Relaxed structures: ScHfCo2

The Sc and Hf atoms of ScHfCo2 were arranged in different patterns on the sites that they share. All patterns used one cell of 16 atoms with 8 of these sites, and the atoms and the lattice relaxed.

ScHfCo2 (P4/mmm), P4/mmm order with 33% unlike pairs, spin-polarized, relaxed in PBE (VASP):
{"group": "P4/mmm", "cell": {"a": 3.149, "c": 6.313}, "sites": [["Co", "2h", 0.5, 0.5, 0.2602], ["Hf", "1b", 0, 0, 0.5], ["Sc", "1a", 0, 0, 0]]}
